Tetragonal WReO6 from first principles

This crystal was built from WMoO6 (P4/mmm; itself made from WO3 by substitution) by replacing Mo by Re.

Method
We optimised the atoms and lattice with plane-wave PBE in our DFT code, keeping the symmetry. For comparison we relaxed it with the machine-learned potential PET-OMat-S.

Computing times, on virtual CPUs of a shared Intel Xeon (Granite Rapids) server
Method | k-points | One run
PBE (our DFT code) | 11×11×5 | 34 s on 1 CPU
SCAN (VASP) | 11×11×5 | not given
PET-OMat-S | n/a | under 1 s on 1 CPU
One run is the wall time to compute the 8-atom cell from scratch, at fixed geometry with those k-points, plus any analysis of its bands, orbitals and charges, which differs between methods.

The density of states is a broadened average over interpolated bands, and can be 20% or more from the value at the Fermi level itself. PBE: This metal's phonons change too much with the k-mesh or smearing to give.

Structure
{"space_group": "P4/mmm (No. 123)", "abc_angstrom": [3.8, 3.8, 7.603], "angles": [90, 90, 90], "sites": [["O", "2f", 0, 0.5, 0], ["O", "2g", 0, 0, 0.2465], ["O", "2e", 0, 0.5, 0.5], ["Re", "1a", 0, 0, 0], ["W", "1b", 0, 0, 0.5]]}

Properties
Property | Method and value
Formation energy (eV/atom) | PBE gives −1.904
Volume per atom (Å³) | PBE gives 13.72, PET-OMat-S gives 14.01
Bulk modulus (GPa) | PBE gives 238, PET-OMat-S gives 226
Density of states at E_F (states/eV per atom) | PBE gives 0.16
Shear modulus (GPa) | PBE gives 127, PET-OMat-S gives 135

It has no band gap in PBE, and the states at the Fermi level are mainly Re d, O p and W d.

Stability
At 0 K, PET-OMat-S finds it unstable, with imaginary vibration in a supercell of 32 atoms (down to 96i cm⁻¹).